Computed properties of TiV3O8 (Pmm2)

TiV3O8 was derived from TiV3O8 (Immm; itself made from VO2 by substitution) by rearranging the Ti and V atoms into a pattern of space group Pmm2.

Structure relaxed by PBE in a DFT program. Also run on that structure: r2SCAN. Relaxed separately: the machine-learned potential SevenNet-0.

Computing times, on virtual CPUs of a shared Intel Xeon (Granite Rapids) server
Method | k-points | One run
PBE | 6×5×5 | 84 s on 8 CPUs
r2SCAN | 6×5×5 | 2.6 min on 8 CPUs
HSE06 | 3×3×3 | 2.5 min on 12 CPUs
SevenNet-0 | n/a | under 1 s on 1 CPU
One run is the wall time to compute the 24-atom cell from scratch, at fixed geometry with those k-points, plus any analysis of its bands, orbitals and charges, which differs between methods.

The density of states is a broadened average over interpolated bands, and can be 20% or more from the value at the Fermi level itself. PBE often misses the gap of magnetic compounds like this one. The spins were started parallel, and another order may lie lower.

data_TiV3O8
_symmetry_space_group_name_H-M 'Pmm2'
_symmetry_Int_Tables_number 25
_cell_length_a 6.489
_cell_length_b 6.5
_cell_length_c 5.791
_cell_angle_alpha 90
_cell_angle_beta 90
_cell_angle_gamma 90
loop_
_atom_site_label
_atom_site_fract_x
_atom_site_fract_y
_atom_site_fract_z
O1 0.5 0.202 0.2584
O2 0 0.3028 0.7459
O3 0.203 0 0.0084
O4 0.2973 0.5 0.5031
O5 0 0.2991 0.2561
O6 0.5 0.1987 0.7514
O7 0.307 0.5 0.0011
O8 0.201 0 0.4977
Ti1 0 0.5 0.9803
V1 0.5 0 0.4749
Ti2 0 0 0.7293
V2 0.5 0.5 0.2409
V3 0.5 0 0.9786
V4 0 0.5 0.4788
V5 0 0 0.2317
V6 0.5 0.5 0.7307

Method | Formation energy (eV/atom) | Spin moment per atom (μB) | Volume per atom (Å³) | Density of states within 0.4 eV of E_F (states/eV per atom)
PBE | −2.502 | 0.25 | 10.18 | 0.42
SevenNet-0 | n/a | n/a | 10.47 | n/a
r2SCAN | n/a | 0.25 | n/a | 0.36

It has no band gap in PBE, and the states at the Fermi level are mainly V d.

At 0 K, SevenNet-0 finds it unstable, with imaginary vibration at the zone centre (down to 116i cm⁻¹).